Relaxed structures: Pb2Sn2S2TeSe

Biaxial strain was applied to Pb2Sn2S2TeSe in the (001) plane. Positive strain is tensile. Indices refer to the conventional cell of the ordered crystal (Pmm2). The atoms and the rest of the lattice relaxed, so that the only stress is the imposed one.

Pb2Sn2S2TeSe (Pmm2), relaxed in PBE (VASP):
{"group": "Pmm2", "cell": {"a": 4.282, "b": 6.154, "c": 18.247}, "sites": [["Pb", "1a", 0, 0, 0.0747], ["Pb", "1a", 0, 0, 0.3128], ["Pb", "1a", 0, 0, 0.5498], ["Pb", "1a", 0, 0, 0.8122], ["S", "1b", 0, 0.5, 0.0552], ["S", "1b", 0, 0.5, 0.2962], ["S", "1b", 0, 0.5, 0.5399], ["S", "1b", 0, 0.5, 0.8026], ["Se", "1c", 0.5, 0, 0.1902], ["Se", "1c", 0.5, 0, 0.4297], ["Sn", "1d", 0.5, 0.5, 0.2023], ["Sn", "1d", 0.5, 0.5, 0.4462], ["Sn", "1d", 0.5, 0.5, 0.7086], ["Sn", "1d", 0.5, 0.5, 0.9611], ["Te", "1c", 0.5, 0, 0.6789], ["Te", "1c", 0.5, 0, 0.9398]]}

Pb2Sn2S2TeSe (Pmm2), +1% biaxial strain in the (001) plane, relaxed in PBE (VASP):
{"group": "Pmm2", "cell": {"a": 4.325, "b": 6.216, "c": 18.095}, "sites": [["Pb", "1a", 0, 0, 0.0742], ["Pb", "1a", 0, 0, 0.3125], ["Pb", "1a", 0, 0, 0.5498], ["Pb", "1a", 0, 0, 0.8117], ["S", "1b", 0, 0.5, 0.0551], ["S", "1b", 0, 0.5, 0.2966], ["S", "1b", 0, 0.5, 0.5406], ["S", "1b", 0, 0.5, 0.8011], ["Se", "1c", 0.5, 0, 0.1905], ["Se", "1c", 0.5, 0, 0.4301], ["Sn", "1d", 0.5, 0.5, 0.2029], ["Sn", "1d", 0.5, 0.5, 0.447], ["Sn", "1d", 0.5, 0.5, 0.7072], ["Sn", "1d", 0.5, 0.5, 0.9611], ["Te", "1c", 0.5, 0, 0.6794], ["Te", "1c", 0.5, 0, 0.9402]]}

Pb2Sn2S2TeSe (Pmm2), +2% biaxial strain in the (001) plane, relaxed in PBE (VASP):
{"group": "Pmm2", "cell": {"a": 4.368, "b": 6.277, "c": 17.948}, "sites": [["Pb", "1a", 0, 0, 0.0739], ["Pb", "1a", 0, 0, 0.3123], ["Pb", "1a", 0, 0, 0.5496], ["Pb", "1a", 0, 0, 0.8115], ["S", "1b", 0, 0.5, 0.0547], ["S", "1b", 0, 0.5, 0.2969], ["S", "1b", 0, 0.5, 0.541], ["S", "1b", 0, 0.5, 0.8002], ["Se", "1c", 0.5, 0, 0.1909], ["Se", "1c", 0.5, 0, 0.4305], ["Sn", "1d", 0.5, 0.5, 0.2033], ["Sn", "1d", 0.5, 0.5, 0.4475], ["Sn", "1d", 0.5, 0.5, 0.7064], ["Sn", "1d", 0.5, 0.5, 0.9608], ["Te", "1c", 0.5, 0, 0.6798], ["Te", "1c", 0.5, 0, 0.9407]]}

Pb2Sn2S2TeSe (Pmm2), +3% biaxial strain in the (001) plane, relaxed in PBE (VASP):
{"group": "Pmm2", "cell": {"a": 4.411, "b": 6.339, "c": 17.796}, "sites": [["Pb", "1a", 0, 0, 0.0735], ["Pb", "1a", 0, 0, 0.312], ["Pb", "1a", 0, 0, 0.5496], ["Pb", "1a", 0, 0, 0.8113], ["S", "1b", 0, 0.5, 0.0544], ["S", "1b", 0, 0.5, 0.2969], ["S", "1b", 0, 0.5, 0.5412], ["S", "1b", 0, 0.5, 0.7996], ["Se", "1c", 0.5, 0, 0.1914], ["Se", "1c", 0.5, 0, 0.431], ["Sn", "1d", 0.5, 0.5, 0.2034], ["Sn", "1d", 0.5, 0.5, 0.4479], ["Sn", "1d", 0.5, 0.5, 0.7058], ["Sn", "1d", 0.5, 0.5, 0.9604], ["Te", "1c", 0.5, 0, 0.6804], ["Te", "1c", 0.5, 0, 0.9412]]}

Pb2Sn2S2TeSe (Pmm2), +3% biaxial strain in the (001) plane, other dimensions held, relaxed in PBE (VASP):
{"group": "Pmm2", "cell": {"a": 4.411, "b": 6.339, "c": 18.248}, "sites": [["Pb", "1a", 0, 0, 0.0742], ["Pb", "1a", 0, 0, 0.3122], ["Pb", "1a", 0, 0, 0.5492], ["Pb", "1a", 0, 0, 0.8115], ["S", "1b", 0, 0.5, 0.0548], ["S", "1b", 0, 0.5, 0.2952], ["S", "1b", 0, 0.5, 0.5379], ["S", "1b", 0, 0.5, 0.7992], ["Se", "1c", 0.5, 0, 0.1908], ["Se", "1c", 0.5, 0, 0.4303], ["Sn", "1d", 0.5, 0.5, 0.2045], ["Sn", "1d", 0.5, 0.5, 0.4474], ["Sn", "1d", 0.5, 0.5, 0.7085], ["Sn", "1d", 0.5, 0.5, 0.9637], ["Te", "1c", 0.5, 0, 0.6799], ["Te", "1c", 0.5, 0, 0.9407]]}
